Relaxed structures: FeNiI4

Sheets with different numbers of layers were taken from layered FeNiI4, stacked as in the bulk. Each sheet stands free in vacuum, and its atoms and in-plane lattice relaxed.

A sheet of FeNiI4 (P21/m), 1 layer, spin-polarized, relaxed in rVV10:
12
Lattice="13.9001 0 0 0 3.9947 0 0 0 16.3704" pbc="T T F"
I 6.371 2.996 6.495
I 2.857 0.999 6.627
I 9.886 0.999 6.596
I 13.322 2.996 6.645
Fe 5.272 0.999 8.191
Ni 12.181 0.999 8.187
Ni 1.719 2.996 8.183
Fe 8.628 2.996 8.179
I 0.578 0.999 9.725
I 11.043 2.996 9.743
I 4.014 2.996 9.774
I 7.529 0.999 9.875
